Relaxed structures: AgAlTe2

Biaxial strain was applied to AgAlTe2 in the (100) plane. Positive strain is tensile. Indices refer to the conventional cell of the ordered crystal (Pmn21). On the cubic axes of the simpler crystal in which Al and Ag aren't told apart, (100) is of the type {110}. The atoms and the rest of the lattice relaxed, so that the only stress is the imposed one.

AgAlTe2 (Pmn21), relaxed in LDA (VASP):
{"group": "Pmn2_1", "cell": {"a": 4.379, "b": 8.713, "c": 6.163}, "sites": [["Ag", "2a", 0, 0.1376, 0.9989], ["Al", "2a", 0, 0.6326, 0.9581], ["Te", "2a", 0, 0.3798, 0.717], ["Te", "2a", 0, 0.8804, 0.7482]]}

AgAlTe2 (Pmn21), relaxed in r2SCAN+SOC (our DFT code):
{"group": "Pmn2_1", "cell": {"a": 4.429, "b": 8.918, "c": 6.293}, "sites": [["Ag", "2a", 0, 0.1357, 0.9975], ["Al", "2a", 0, 0.6293, 0.9568], ["Te", "2a", 0, 0.3831, 0.7127], ["Te", "2a", 0, 0.8732, 0.7552]]}

AgAlTe2 (Pmn21), relaxed in SCAN+rVV10 (VASP):
{"group": "Pmn2_1", "cell": {"a": 4.386, "b": 8.824, "c": 6.233}, "sites": [["Ag", "2a", 0, 0.1351, 0.9941], ["Al", "2a", 0, 0.631, 0.96], ["Te", "2a", 0, 0.3819, 0.7169], ["Te", "2a", 0, 0.8755, 0.7511]]}

AgAlTe2 (Pmn21), relaxed in rev-vdW-DF2 (CP2K):
{"group": "Pmn2_1", "cell": {"a": 4.47, "b": 8.964, "c": 6.341}, "sites": [["Ag", "2a", 0, 0.1391, 0.0013], ["Al", "2a", 0, 0.6285, 0.9536], ["Te", "2a", 0, 0.382, 0.7105], ["Te", "2a", 0, 0.8757, 0.7569]]}

AgAlTe2 (Pmn21), -1.6% biaxial strain in the (100) plane, relaxed in r2SCAN (our DFT code):
{"group": "Pmn2_1", "cell": {"a": 4.5, "b": 8.777, "c": 6.188}, "sites": [["Ag", "2a", 0, 0.1378, 0.0039], ["Al", "2a", 0, 0.629, 0.9571], ["Te", "2a", 0, 0.3822, 0.709], ["Te", "2a", 0, 0.8755, 0.7522]]}

AgAlTe2 (Pmn21), -1.6% biaxial strain in the (100) plane, relaxed in PBEsol (our DFT code):
{"group": "Pmn2_1", "cell": {"a": 4.486, "b": 8.651, "c": 6.117}, "sites": [["Ag", "2a", 0, 0.1399, 0.007], ["Al", "2a", 0, 0.6308, 0.9571], ["Te", "2a", 0, 0.3795, 0.7102], ["Te", "2a", 0, 0.881, 0.7478]]}

AgAlTe2 (Pmn21), -1.6% biaxial strain in the (100) plane, relaxed in LDA (VASP):
{"group": "Pmn2_1", "cell": {"a": 4.456, "b": 8.574, "c": 6.064}, "sites": [["Ag", "2a", 0, 0.1391, 0.0058], ["Al", "2a", 0, 0.632, 0.959], ["Te", "2a", 0, 0.379, 0.7124], ["Te", "2a", 0, 0.8822, 0.7449]]}

AgAlTe2 (Pmn21), -1.6% biaxial strain in the (100) plane, relaxed in SCAN+rVV10 (VASP):
{"group": "Pmn2_1", "cell": {"a": 4.467, "b": 8.654, "c": 6.134}, "sites": [["Ag", "2a", 0, 0.1398, 0.0064], ["Al", "2a", 0, 0.631, 0.9576], ["Te", "2a", 0, 0.3807, 0.7101], ["Te", "2a", 0, 0.88, 0.748]]}

AgAlTe2 (Pmn21), -1.6% biaxial strain in the (100) plane, relaxed in HSE06 (VASP):
{"group": "Pmn2_1", "cell": {"a": 4.493, "b": 8.796, "c": 6.192}, "sites": [["Ag", "2a", 0, 0.1367, 0.0031], ["Al", "2a", 0, 0.6282, 0.9571], ["Te", "2a", 0, 0.383, 0.7086], ["Te", "2a", 0, 0.8738, 0.7534]]}

AgAlTe2 (Pmn21), -1.6% biaxial strain in the (100) plane, relaxed in rev-vdW-DF2 (CP2K):
{"group": "Pmn2_1", "cell": {"a": 4.546, "b": 8.82, "c": 6.239}, "sites": [["Ag", "2a", 0, 0.1435, 0.0095], ["Al", "2a", 0, 0.6287, 0.9527], ["Te", "2a", 0, 0.3815, 0.7054], ["Te", "2a", 0, 0.8794, 0.7546]]}

AgAlTe2 (Pmn21), -0.8% biaxial strain in the (100) plane, relaxed in r2SCAN (our DFT code):
{"group": "Pmn2_1", "cell": {"a": 4.463, "b": 8.848, "c": 6.239}, "sites": [["Ag", "2a", 0, 0.1368, 0.0004], ["Al", "2a", 0, 0.629, 0.9569], ["Te", "2a", 0, 0.3826, 0.7109], ["Te", "2a", 0, 0.8742, 0.754]]}

AgAlTe2 (Pmn21), -0.8% biaxial strain in the (100) plane, relaxed in PBEsol (our DFT code):
{"group": "Pmn2_1", "cell": {"a": 4.448, "b": 8.722, "c": 6.167}, "sites": [["Ag", "2a", 0, 0.139, 0.0034], ["Al", "2a", 0, 0.6311, 0.9568], ["Te", "2a", 0, 0.38, 0.7126], ["Te", "2a", 0, 0.88, 0.7494]]}

AgAlTe2 (Pmn21), -0.8% biaxial strain in the (100) plane, relaxed in LDA (VASP):
{"group": "Pmn2_1", "cell": {"a": 4.417, "b": 8.643, "c": 6.113}, "sites": [["Ag", "2a", 0, 0.1383, 0.0023], ["Al", "2a", 0, 0.6323, 0.9585], ["Te", "2a", 0, 0.3794, 0.7149], ["Te", "2a", 0, 0.8813, 0.7465]]}

AgAlTe2 (Pmn21), -0.8% biaxial strain in the (100) plane, relaxed in SCAN+rVV10 (VASP):
{"group": "Pmn2_1", "cell": {"a": 4.44, "b": 8.724, "c": 6.184}, "sites": [["Ag", "2a", 0, 0.1365, 0.0057], ["Al", "2a", 0, 0.6293, 0.9557], ["Te", "2a", 0, 0.3793, 0.7109], ["Te", "2a", 0, 0.8779, 0.75]]}

AgAlTe2 (Pmn21), -0.8% biaxial strain in the (100) plane, relaxed in HSE06 (VASP):
{"group": "Pmn2_1", "cell": {"a": 4.458, "b": 8.867, "c": 6.242}, "sites": [["Ag", "2a", 0, 0.1358, 0], ["Al", "2a", 0, 0.6283, 0.9569], ["Te", "2a", 0, 0.3835, 0.7103], ["Te", "2a", 0, 0.8725, 0.7551]]}

AgAlTe2 (Pmn21), -0.8% biaxial strain in the (100) plane, relaxed in rev-vdW-DF2 (CP2K):
{"group": "Pmn2_1", "cell": {"a": 4.507, "b": 8.891, "c": 6.29}, "sites": [["Ag", "2a", 0, 0.1407, 0.0048], ["Al", "2a", 0, 0.6285, 0.9535], ["Te", "2a", 0, 0.3816, 0.7084], ["Te", "2a", 0, 0.8772, 0.7555]]}

AgAlTe2 (Pmn21), +0.8% biaxial strain in the (100) plane, relaxed in r2SCAN (our DFT code):
{"group": "Pmn2_1", "cell": {"a": 4.396, "b": 8.991, "c": 6.339}, "sites": [["Ag", "2a", 0, 0.1342, 0.9948], ["Al", "2a", 0, 0.629, 0.9565], ["Te", "2a", 0, 0.3835, 0.7139], ["Te", "2a", 0, 0.8716, 0.757]]}

AgAlTe2 (Pmn21), +0.8% biaxial strain in the (100) plane, relaxed in PBEsol (our DFT code):
{"group": "Pmn2_1", "cell": {"a": 4.375, "b": 8.862, "c": 6.267}, "sites": [["Ag", "2a", 0, 0.137, 0.9969], ["Al", "2a", 0, 0.6313, 0.9564], ["Te", "2a", 0, 0.3807, 0.7165], ["Te", "2a", 0, 0.8777, 0.7524]]}

AgAlTe2 (Pmn21), +0.8% biaxial strain in the (100) plane, relaxed in LDA (VASP):
{"group": "Pmn2_1", "cell": {"a": 4.343, "b": 8.783, "c": 6.212}, "sites": [["Ag", "2a", 0, 0.1365, 0.9957], ["Al", "2a", 0, 0.6327, 0.9578], ["Te", "2a", 0, 0.38, 0.719], ["Te", "2a", 0, 0.8793, 0.7496]]}

AgAlTe2 (Pmn21), +0.8% biaxial strain in the (100) plane, relaxed in SCAN+rVV10 (VASP):
{"group": "Pmn2_1", "cell": {"a": 4.362, "b": 8.865, "c": 6.284}, "sites": [["Ag", "2a", 0, 0.1346, 0.994], ["Al", "2a", 0, 0.6307, 0.9586], ["Te", "2a", 0, 0.3816, 0.7171], ["Te", "2a", 0, 0.8751, 0.7525]]}

AgAlTe2 (Pmn21), +0.8% biaxial strain in the (100) plane, relaxed in HSE06 (VASP):
{"group": "Pmn2_1", "cell": {"a": 4.396, "b": 9.01, "c": 6.343}, "sites": [["Ag", "2a", 0, 0.1331, 0.9952], ["Al", "2a", 0, 0.628, 0.9562], ["Te", "2a", 0, 0.3844, 0.7126], ["Te", "2a", 0, 0.8699, 0.7582]]}

AgAlTe2 (Pmn21), +0.8% biaxial strain in the (100) plane, relaxed in rev-vdW-DF2 (CP2K):
{"group": "Pmn2_1", "cell": {"a": 4.436, "b": 9.035, "c": 6.391}, "sites": [["Ag", "2a", 0, 0.1382, 0.9989], ["Al", "2a", 0, 0.6285, 0.9531], ["Te", "2a", 0, 0.3823, 0.7118], ["Te", "2a", 0, 0.8746, 0.7584]]}

AgAlTe2 (Pmn21), +1.6% biaxial strain in the (100) plane, relaxed in r2SCAN (our DFT code):
{"group": "Pmn2_1", "cell": {"a": 4.365, "b": 9.062, "c": 6.39}, "sites": [["Ag", "2a", 0, 0.1328, 0.9925], ["Al", "2a", 0, 0.6288, 0.9562], ["Te", "2a", 0, 0.3838, 0.7151], ["Te", "2a", 0, 0.8703, 0.7584]]}

AgAlTe2 (Pmn21), +1.6% biaxial strain in the (100) plane, relaxed in PBEsol (our DFT code):
{"group": "Pmn2_1", "cell": {"a": 4.341, "b": 8.933, "c": 6.316}, "sites": [["Ag", "2a", 0, 0.1361, 0.9941], ["Al", "2a", 0, 0.6314, 0.9562], ["Te", "2a", 0, 0.381, 0.7181], ["Te", "2a", 0, 0.8766, 0.7539]]}

AgAlTe2 (Pmn21), +1.6% biaxial strain in the (100) plane, relaxed in LDA (VASP):
{"group": "Pmn2_1", "cell": {"a": 4.308, "b": 8.853, "c": 6.261}, "sites": [["Ag", "2a", 0, 0.1355, 0.9928], ["Al", "2a", 0, 0.6327, 0.9577], ["Te", "2a", 0, 0.3801, 0.7207], ["Te", "2a", 0, 0.8782, 0.751]]}

AgAlTe2 (Pmn21), +1.6% biaxial strain in the (100) plane, relaxed in r2SCAN+SOC (our DFT code):
{"group": "Pmn2_1", "cell": {"a": 4.366, "b": 9.061, "c": 6.394}, "sites": [["Ag", "2a", 0, 0.1329, 0.9925], ["Al", "2a", 0, 0.629, 0.9564], ["Te", "2a", 0, 0.3838, 0.7152], ["Te", "2a", 0, 0.8706, 0.7582]]}

AgAlTe2 (Pmn21), +1.6% biaxial strain in the (100) plane, relaxed in SCAN+rVV10 (VASP):
{"group": "Pmn2_1", "cell": {"a": 4.339, "b": 8.935, "c": 6.334}, "sites": [["Ag", "2a", 0, 0.1327, 0.9934], ["Al", "2a", 0, 0.6299, 0.9573], ["Te", "2a", 0, 0.3812, 0.7174], ["Te", "2a", 0, 0.8738, 0.7541]]}

AgAlTe2 (Pmn21), +1.6% biaxial strain in the (100) plane, relaxed in HSE06 (VASP):
{"group": "Pmn2_1", "cell": {"a": 4.367, "b": 9.082, "c": 6.393}, "sites": [["Ag", "2a", 0, 0.1316, 0.9935], ["Al", "2a", 0, 0.6277, 0.9557], ["Te", "2a", 0, 0.3848, 0.7134], ["Te", "2a", 0, 0.8686, 0.7597]]}

AgAlTe2 (Pmn21), +1.6% biaxial strain in the (100) plane, relaxed in rev-vdW-DF2 (CP2K):
{"group": "Pmn2_1", "cell": {"a": 4.403, "b": 9.106, "c": 6.442}, "sites": [["Ag", "2a", 0, 0.1367, 0.996], ["Al", "2a", 0, 0.6284, 0.9532], ["Te", "2a", 0, 0.3826, 0.7133], ["Te", "2a", 0, 0.8732, 0.7596]]}

AgAlTe2 (Pmn21), +1.6% biaxial strain in the (100) plane, other dimensions held, relaxed in r2SCAN (our DFT code):
{"group": "Pmn2_1", "cell": {"a": 4.428, "b": 9.062, "c": 6.39}, "sites": [["Ag", "2a", 0, 0.131, 0.9961], ["Al", "2a", 0, 0.6278, 0.9558], ["Te", "2a", 0, 0.383, 0.7132], ["Te", "2a", 0, 0.8696, 0.757]]}

AgAlTe2 (Pmn21), +1.6% biaxial strain in the (100) plane, other dimensions held, relaxed in PBEsol (our DFT code):
{"group": "Pmn2_1", "cell": {"a": 4.411, "b": 8.933, "c": 6.316}, "sites": [["Ag", "2a", 0, 0.1337, 0.9975], ["Al", "2a", 0, 0.6301, 0.9562], ["Te", "2a", 0, 0.3798, 0.7166], ["Te", "2a", 0, 0.8755, 0.7519]]}

AgAlTe2 (Pmn21), +1.6% biaxial strain in the (100) plane, other dimensions held, relaxed in LDA (VASP):
{"group": "Pmn2_1", "cell": {"a": 4.379, "b": 8.853, "c": 6.261}, "sites": [["Ag", "2a", 0, 0.1337, 0.9962], ["Al", "2a", 0, 0.6317, 0.9577], ["Te", "2a", 0, 0.3789, 0.7192], ["Te", "2a", 0, 0.8774, 0.7491]]}

AgAlTe2 (Pmn21), +1.6% biaxial strain in the (100) plane, other dimensions held, relaxed in SCAN+rVV10 (VASP):
{"group": "Pmn2_1", "cell": {"a": 4.403, "b": 8.935, "c": 6.334}, "sites": [["Ag", "2a", 0, 0.1309, 0.9951], ["Al", "2a", 0, 0.6293, 0.9582], ["Te", "2a", 0, 0.3807, 0.7166], ["Te", "2a", 0, 0.8728, 0.7523]]}

AgAlTe2 (Pmn21), +1.6% biaxial strain in the (100) plane, other dimensions held, relaxed in HSE06 (VASP):
{"group": "Pmn2_1", "cell": {"a": 4.426, "b": 9.082, "c": 6.393}, "sites": [["Ag", "2a", 0, 0.1301, 0.997], ["Al", "2a", 0, 0.6268, 0.9552], ["Te", "2a", 0, 0.3843, 0.7115], ["Te", "2a", 0, 0.868, 0.7585]]}

AgAlTe2 (Pmn21), +1.6% biaxial strain in the (100) plane, other dimensions held, relaxed in rev-vdW-DF2 (CP2K):
{"group": "Pmn2_1", "cell": {"a": 4.47, "b": 9.106, "c": 6.442}, "sites": [["Ag", "2a", 0, 0.1352, 0.9993], ["Al", "2a", 0, 0.6274, 0.9531], ["Te", "2a", 0, 0.3817, 0.7119], ["Te", "2a", 0, 0.8725, 0.7579]]}
